Relaxed structures: La2O3

In La2O3, a fraction x of the La atoms was replaced by Y. Every composition used one cell of 10 atoms with 4 of these sites, and the atoms and the lattice relaxed.

La2O3 (P-3m1), relaxed in PBEsol:
{"group": "P-3m1", "cell": {"a": 3.906, "c": 6.04}, "sites": [["La", "2d", "1/3", "2/3", 0.2454], ["O", "1a", 0, 0, 0], ["O", "2d", "1/3", "2/3", 0.646]]}

La2O3 (P-3m1), relaxed in HISS:
{"group": "P-3m1", "cell": {"a": 3.918, "c": 6.124}, "sites": [["La", "2d", "1/3", "2/3", 0.753], ["O", "1a", 0, 0, 0], ["O", "2d", "1/3", "2/3", 0.3542]]}

La3YO6 (Cm), relaxed in PBEsol:
{"group": "Cm", "cell": {"a": 13.631, "b": 3.86, "c": 6.642, "beta": 118.88}, "sites": [["La", "2a", 0.1211, 0.5, 0.288], ["La", "2a", 0.3802, 0.5, 0.2176], ["La", "2a", 0.3813, 0, 0.7103], ["O", "2a", 0.0048, 0, 0.9851], ["O", "2a", 0.1694, 0, 0.5164], ["O", "2a", 0.1756, 0.5, 0.9964], ["O", "2a", 0.3165, 0.5, 0.4822], ["O", "2a", 0.3232, 0, 0.9926], ["O", "2a", 0.4956, 0, 0.5066], ["Y", "2a", 0.1322, 0, 0.8048]]}

La3YO6 (Cm), relaxed in HSE06:
{"group": "Cm", "cell": {"a": 13.774, "b": 3.88, "c": 6.647, "beta": 118.32}, "sites": [["La", "2a", 0.1189, 0.5, 0.2907], ["La", "2a", 0.1214, 0, 0.7855], ["La", "2a", 0.3775, 0, 0.7083], ["O", "2a", 0.0045, 0.5, 0.4961], ["O", "2a", 0.1777, 0.5, 0.0084], ["O", "2a", 0.1834, 0, 0.5172], ["O", "2a", 0.3246, 0, 0.0041], ["O", "2a", 0.3297, 0.5, 0.482], ["O", "2a", 0.4953, 0.5, 0.014], ["Y", "2a", 0.367, 0.5, 0.1936]]}

LaYO3 (C2/m), relaxed in PBEsol:
{"group": "C2/m", "cell": {"a": 13.441, "b": 3.814, "c": 6.499, "beta": 118.04}, "sites": [["La", "4i", 0.1179, 0, 0.7915], ["O", "2a", 0, 0, 0], ["O", "2d", 0, 0.5, 0.5], ["O", "4i", 0.1755, 0, 0.4932], ["O", "4i", 0.1791, 0.5, 0.0267], ["Y", "4i", 0.1312, 0.5, 0.3005]]}

LaYO3 (C2/m), relaxed in HISS:
{"group": "C2/m", "cell": {"a": 13.559, "b": 3.819, "c": 6.517, "beta": 117.84}, "sites": [["La", "4i", 0.1187, 0, 0.7923], ["O", "2a", 0, 0, 0], ["O", "2d", 0, 0.5, 0.5], ["O", "4i", 0.1756, 0, 0.4928], ["O", "4i", 0.1791, 0.5, 0.0276], ["Y", "4i", 0.1314, 0.5, 0.301]]}

LaYO3 (C2/m), relaxed in HSE06:
{"group": "C2/m", "cell": {"a": 13.566, "b": 3.83, "c": 6.511, "beta": 117.62}, "sites": [["La", "4i", 0.1186, 0, 0.7934], ["O", "2a", 0, 0, 0], ["O", "2d", 0, 0.5, 0.5], ["O", "4i", 0.1758, 0, 0.4931], ["O", "4i", 0.1792, 0.5, 0.0276], ["Y", "4i", 0.132, 0.5, 0.3023]]}

LaY3O6 (Cm), relaxed in PBEsol:
{"group": "Cm", "cell": {"a": 13.3, "b": 3.67, "c": 6.501, "beta": 118.49}, "sites": [["La", "2a", 0.1136, 0.5, 0.9524], ["O", "2a", 0.0041, 0, 0.0383], ["O", "2a", 0.1763, 0, 0.8284], ["O", "2a", 0.1837, 0.5, 0.3615], ["O", "2a", 0.3194, 0.5, 0.1529], ["O", "2a", 0.3389, 0, 0.6708], ["O", "2a", 0.4958, 0, 0.4743], ["Y", "2a", 0.1239, 0, 0.4557], ["Y", "2a", 0.3714, 0.5, 0.524], ["Y", "2a", 0.373, 0, 0.0417]]}

LaY3O6 (Cm), relaxed in HSE06:
{"group": "Cm", "cell": {"a": 13.403, "b": 3.645, "c": 6.586, "beta": 117.8}, "sites": [["La", "2a", 0.1145, 0.5, 0.9586], ["O", "2a", 0.006, 0, 0.0497], ["O", "2a", 0.1741, 0, 0.8239], ["O", "2a", 0.1852, 0.5, 0.3645], ["O", "2a", 0.3172, 0.5, 0.1498], ["O", "2a", 0.3454, 0, 0.6772], ["O", "2a", 0.4939, 0, 0.4667], ["Y", "2a", 0.1208, 0, 0.4547], ["Y", "2a", 0.3705, 0.5, 0.5172], ["Y", "2a", 0.3723, 0, 0.0376]]}

Y2O3 (C2/m), relaxed in PBEsol:
{"group": "C2/m", "cell": {"a": 6.298, "b": 3.637, "c": 5.785, "beta": 90.01}, "sites": [["O", "2a", 0, 0, 0], ["O", "4i", 0.1667, 0.5, 0.3534], ["Y", "4i", 0.1667, 0.5, 0.7512]]}

Y2O3 (started in C2/m), relaxed in HISS:
{"group": "P-3m1", "cell": {"a": 3.641, "c": 5.824}, "sites": [["O", "1a", 0, 0, 0], ["O", "2d", "1/3", "2/3", 0.3529], ["Y", "2d", "1/3", "2/3", 0.7506]]}

Y2O3 (started in C2/m), relaxed in HSE06:
{"group": "P-3m1", "cell": {"a": 3.645, "c": 5.844}, "sites": [["O", "1a", 0, 0, 0], ["O", "2d", "1/3", "2/3", 0.3533], ["Y", "2d", "1/3", "2/3", 0.7503]]}
